Relaxed structures: W2SeO9

Hydrostatic pressure was applied to W2SeO9. The atoms and the lattice relaxed at each pressure.

W2SeO9 (P4/mmm), at 1.5 GPa, relaxed in PBE (Quantum ESPRESSO):
{"group": "P4/mmm", "cell": {"a": 3.799, "c": 11.292}, "sites": [["O", "1a", 0, 0, 0], ["O", "2e", 0, 0.5, 0.5], ["O", "2g", 0, 0, 0.3374], ["O", "4i", 0, 0.5, 0.1677], ["Se", "1b", 0, 0, 0.5], ["W", "2g", 0, 0, 0.1696]]}

W2SeO9 (P4/mmm), at 3 GPa, relaxed in PBE (Quantum ESPRESSO):
{"group": "P4/mmm", "cell": {"a": 3.79, "c": 11.262}, "sites": [["O", "1a", 0, 0, 0], ["O", "2e", 0, 0.5, 0.5], ["O", "2g", 0, 0, 0.3377], ["O", "4i", 0, 0.5, 0.1678], ["Se", "1b", 0, 0, 0.5], ["W", "2g", 0, 0, 0.1697]]}

W2SeO9 (P4/mmm), at 4.5 GPa, relaxed in PBE (Quantum ESPRESSO):
{"group": "P4/mmm", "cell": {"a": 3.781, "c": 11.233}, "sites": [["O", "1a", 0, 0, 0], ["O", "2e", 0, 0.5, 0.5], ["O", "2g", 0, 0, 0.3379], ["O", "4i", 0, 0.5, 0.1679], ["Se", "1b", 0, 0, 0.5], ["W", "2g", 0, 0, 0.1697]]}
